Relaxed structures: Cs2Hg3Sn2S8

In Cs2Hg3Sn2S8, every Sn atom was replaced by Ti, Zr, Hf or Pb. Each began in the structure of Cs2Hg3Sn2S8, and the atoms and the lattice relaxed within its symmetry.

Cs2Hg3Sn2S8 (P-1), relaxed in HSE06:
{"group": "P-1", "cell": {"a": 6.834, "b": 8.205, "c": 9.706, "alpha": 109.45, "beta": 92.15, "gamma": 108.32}, "sites": [["Cs", "2i", 0.4022, 0.5368, 0.7585], ["Hg", "1a", 0, 0, 0], ["Hg", "2i", 0.1721, 0.9101, 0.6082], ["S", "2i", 0.0177, 0.7192, 0.0028], ["S", "2i", 0.1526, 0.6547, 0.3784], ["S", "2i", 0.2211, 0.1439, 0.377], ["S", "2i", 0.4157, 0.1295, 0.8287], ["Sn", "2i", 0.2452, 0.8525, 0.2396]]}

Cs2Hg3Sn2S8 (P-1), relaxed in HSE12s:
{"group": "P-1", "cell": {"a": 6.817, "b": 8.192, "c": 9.646, "alpha": 109.52, "beta": 91.87, "gamma": 108.5}, "sites": [["Cs", "2i", 0.4022, 0.5356, 0.7575], ["Hg", "1a", 0, 0, 0], ["Hg", "2i", 0.1718, 0.9103, 0.6081], ["S", "2i", 0.0193, 0.7186, 0.001], ["S", "2i", 0.1528, 0.6542, 0.378], ["S", "2i", 0.2221, 0.142, 0.3761], ["S", "2i", 0.4142, 0.1307, 0.8301], ["Sn", "2i", 0.246, 0.8507, 0.2376]]}

Cs2Hg3Ti2S8 (P-1), relaxed in PBEsol (doubtful: two programs disagree under PBEsol):
{"group": "P-1", "cell": {"a": 6.504, "b": 7.788, "c": 8.965, "alpha": 106.11, "beta": 93.68, "gamma": 107.57}, "sites": [["Cs", "2i", 0.3832, 0.5535, 0.7586], ["Hg", "1a", 0, 0, 0], ["Hg", "2i", 0.2237, 0.942, 0.5872], ["S", "2i", 0.0155, 0.3005, 0.9858], ["S", "2i", 0.1991, 0.6457, 0.3771], ["S", "2i", 0.2008, 0.13, 0.3812], ["S", "2i", 0.4384, 0.0914, 0.8468], ["Ti", "2i", 0.2345, 0.8503, 0.239]]}

Cs2Hg3Ti2S8 (P-1), relaxed in r2SCAN (doubtful: two programs disagree under PBEsol):
{"group": "P-1", "cell": {"a": 6.615, "b": 7.955, "c": 9.12, "alpha": 106.14, "beta": 93.44, "gamma": 107.47}, "sites": [["Cs", "2i", 0.3908, 0.5504, 0.7599], ["Hg", "1a", 0, 0, 0], ["Hg", "2i", 0.2195, 0.9333, 0.5899], ["S", "2i", 0.0065, 0.2925, 0.9858], ["S", "2i", 0.1858, 0.6479, 0.3773], ["S", "2i", 0.2033, 0.124, 0.3778], ["S", "2i", 0.4389, 0.1039, 0.8402], ["Ti", "2i", 0.2336, 0.8492, 0.2394]]}

Cs2Hg3Ti2S8 (P-1), relaxed in HSE12s:
{"group": "P-1", "cell": {"a": 6.637, "b": 7.996, "c": 9.254, "alpha": 106.51, "beta": 92.82, "gamma": 107.23}, "sites": [["Cs", "2i", 0.3845, 0.5488, 0.7606], ["Hg", "1a", 0, 0, 0], ["Hg", "2i", 0.214, 0.9352, 0.5862], ["S", "2i", 0.0056, 0.7155, 0.0204], ["S", "2i", 0.1889, 0.6535, 0.3736], ["S", "2i", 0.2022, 0.1236, 0.38], ["S", "2i", 0.4339, 0.0951, 0.8324], ["Ti", "2i", 0.2389, 0.854, 0.2417]]}

Cs2Hg3Zr2S8 (P-1), relaxed in PBEsol:
{"group": "P-1", "cell": {"a": 6.694, "b": 7.881, "c": 9.031, "alpha": 106.2, "beta": 93.98, "gamma": 108.53}, "sites": [["Cs", "2i", 0.3894, 0.5484, 0.7513], ["Hg", "1a", 0, 0, 0], ["Hg", "2i", 0.209, 0.9336, 0.593], ["S", "2i", 0.0268, 0.3086, 0.007], ["S", "2i", 0.1856, 0.6361, 0.3944], ["S", "2i", 0.2061, 0.1311, 0.3839], ["S", "2i", 0.4241, 0.1156, 0.8496], ["Zr", "2i", 0.2333, 0.8363, 0.2338]]}

Cs2Hg3Zr2S8 (P-1), relaxed in HSE12s:
{"group": "P-1", "cell": {"a": 6.804, "b": 8.188, "c": 9.3, "alpha": 106.74, "beta": 93.23, "gamma": 107.62}, "sites": [["Cs", "2i", 0.3888, 0.542, 0.7461], ["Hg", "1a", 0, 0, 0], ["Hg", "2i", 0.1981, 0.9258, 0.5926], ["S", "2i", 0.006, 0.7121, 0.9955], ["S", "2i", 0.1737, 0.6479, 0.3885], ["S", "2i", 0.2097, 0.1259, 0.3802], ["S", "2i", 0.4139, 0.1217, 0.8334], ["Zr", "2i", 0.2421, 0.8441, 0.2357]]}

Cs2Hg3Hf2S8 (P-1), relaxed in PBEsol (doubtful: two programs disagree under PBEsol):
{"group": "P-1", "cell": {"a": 6.671, "b": 7.903, "c": 9.004, "alpha": 106.15, "beta": 93.9, "gamma": 108.21}, "sites": [["Cs", "2i", 0.3881, 0.5462, 0.7512], ["Hf", "2i", 0.2351, 0.8394, 0.2343], ["Hg", "1a", 0, 0, 0], ["Hg", "2i", 0.2088, 0.933, 0.5939], ["S", "2i", 0.0208, 0.3057, 0.0049], ["S", "2i", 0.1844, 0.6385, 0.392], ["S", "2i", 0.2068, 0.1309, 0.3819], ["S", "2i", 0.4252, 0.1178, 0.8492]]}

Cs2Hg3Hf2S8 (P-1), relaxed in r2SCAN (doubtful: two programs disagree under PBEsol):
{"group": "P-1", "cell": {"a": 6.764, "b": 8.096, "c": 9.187, "alpha": 106.39, "beta": 93.73, "gamma": 107.98}, "sites": [["Cs", "2i", 0.3941, 0.5459, 0.7508], ["Hf", "2i", 0.2361, 0.8426, 0.2351], ["Hg", "1a", 0, 0, 0], ["Hg", "2i", 0.2055, 0.9239, 0.5965], ["S", "2i", 0.0088, 0.2958, 0.004], ["S", "2i", 0.1744, 0.6431, 0.3882], ["S", "2i", 0.2088, 0.1275, 0.379], ["S", "2i", 0.4241, 0.1208, 0.8416]]}

Cs2Hg3Hf2S8 (P-1), relaxed in HSE12s:
{"group": "P-1", "cell": {"a": 6.794, "b": 8.181, "c": 9.307, "alpha": 106.78, "beta": 93.15, "gamma": 107.59}, "sites": [["Cs", "2i", 0.3889, 0.5412, 0.7469], ["Hf", "2i", 0.2422, 0.8456, 0.2362], ["Hg", "1a", 0, 0, 0], ["Hg", "2i", 0.1972, 0.9251, 0.5931], ["S", "2i", 0.0069, 0.713, 0.9981], ["S", "2i", 0.1731, 0.6487, 0.3866], ["S", "2i", 0.2098, 0.1264, 0.3796], ["S", "2i", 0.4158, 0.1201, 0.8331]]}

Cs2Hg3Pb2S8 (P-1), relaxed in PBEsol:
{"group": "P-1", "cell": {"a": 6.954, "b": 7.904, "c": 9.054, "alpha": 107.21, "beta": 92.29, "gamma": 110.7}, "sites": [["Cs", "2i", 0.3809, 0.5487, 0.7513], ["Hg", "1a", 0, 0, 0], ["Hg", "2i", 0.1508, 0.9216, 0.6253], ["Pb", "2i", 0.2508, 0.8219, 0.2376], ["S", "2i", 0.0081, 0.3049, 0.0141], ["S", "2i", 0.1495, 0.6301, 0.4183], ["S", "2i", 0.2321, 0.1378, 0.3896], ["S", "2i", 0.4061, 0.1553, 0.8521]]}

Cs2Hg3Pb2S8 (P-1), relaxed in r2SCAN:
{"group": "P-1", "cell": {"a": 7.001, "b": 8.057, "c": 9.323, "alpha": 107.79, "beta": 92.96, "gamma": 109.7}, "sites": [["Cs", "2i", 0.3857, 0.547, 0.7535], ["Hg", "1a", 0, 0, 0], ["Hg", "2i", 0.1529, 0.9126, 0.6249], ["Pb", "2i", 0.2497, 0.8344, 0.2412], ["S", "2i", 0.0027, 0.2964, 0.0088], ["S", "2i", 0.1587, 0.639, 0.4081], ["S", "2i", 0.2283, 0.1439, 0.3874], ["S", "2i", 0.4114, 0.1439, 0.845]]}

Cs2Hg3Pb2S8 (P-1), relaxed in HSE12s:
{"group": "P-1", "cell": {"a": 6.957, "b": 8.198, "c": 9.515, "alpha": 108.68, "beta": 92.43, "gamma": 109.05}, "sites": [["Cs", "2i", 0.3907, 0.5408, 0.7519], ["Hg", "1a", 0, 0, 0], ["Hg", "2i", 0.1576, 0.9127, 0.6172], ["Pb", "2i", 0.2518, 0.8424, 0.2393], ["S", "2i", 0.0138, 0.7145, 0.9932], ["S", "2i", 0.1547, 0.6496, 0.3968], ["S", "2i", 0.2258, 0.1433, 0.3802], ["S", "2i", 0.4065, 0.1431, 0.8348]]}
